Computed properties of Ag8Ge (I4/mmm)

Ag8Ge was built from Pd8Ge (I4/mmm) by replacing Pd by Ag.

Method
Our DFT code relaxed the cell in r2SCAN, with our DFT code's soft PAW datasets, plane waves to 500 eV, Gaussian smearing of 0.1 eV. A copy was also relaxed with the hybrid HSE06 (our DFT code), PBEsol (our DFT code) and the machine-learned potential PET-MAD-S 1.6.

Computing times, on virtual CPUs of a shared AMD EPYC server
Method | k-points | One run
r2SCAN (our DFT code) | 8×8×8 | 66 s on 1 CPU
PBEsol (our DFT code) | 8×8×8 | 47 s on 1 CPU
mBEEF (VASP) | 8×8×8 | not given
r2SCAN+rVV10 (our DFT code) | 8×8×8 | 39 s on 1 CPU
HSE06 (our DFT code) | 8×8×8 | 50 s on 16 CPUs
HSE12 (our DFT code) | 8×8×8 | 55 s on 16 CPUs
PET-MAD-S 1.6 | n/a | under 1 s on 1 CPU
One run is the wall time to compute the 9-atom cell from scratch, at fixed geometry with those k-points, plus any analysis of its bands, orbitals and charges, which differs between methods.

HSE06 tends to make a metal's bands too wide and its moments too large, so a GGA is often nearer to measurement. The density of states is a broadened average over interpolated bands, and can be 20% or more from the value at the Fermi level itself.

Structure
The crystal is tetragonal (I4/mmm). Its primitive cell in extended XYZ format, in Å:
9
Lattice="-4.3921 4.3921 2.0188 4.3921 -4.3921 2.0188 4.3921 4.3921 -2.0188" pbc="T T T"
Ge 0 0 0
Ag 2.932 2.932 0
Ag 1.46 1.46 2.019
Ag 1.46 -1.46 2.019
Ag -1.46 1.46 2.019
Ag 2.934 0 0
Ag 5.851 0 0
Ag 0 2.934 0
Ag 0 5.851 0

Properties
Property | r2SCAN | HSE06 | PBEsol | PET-MAD-S 1.6
Formation energy (eV/atom) | 0.063 | 0.050 | 0.028 | 0.071
Volume per atom (Å³) | 17.31 | 17.67 | 16.70 | 17.46
Bulk modulus (GPa) | 100 | n/a | 114 | 87
Density of states at E_F (states/eV per atom) | 0.23 | 0.20 | 0.24 | n/a
Shear modulus (GPa) | 27 | n/a | n/a | 23
Debye temperature from elasticity (K) | 214 | n/a | n/a | 197
Highest phonon at Γ (cm⁻¹) | n/a | n/a | 152 | 140

It has no band gap in r2SCAN. It has none in HSE06 or HSE12 either.

Stability
At 0 K, PBEsol finds no imaginary vibration at the zone centre. In r2SCAN it is unstable against its elements.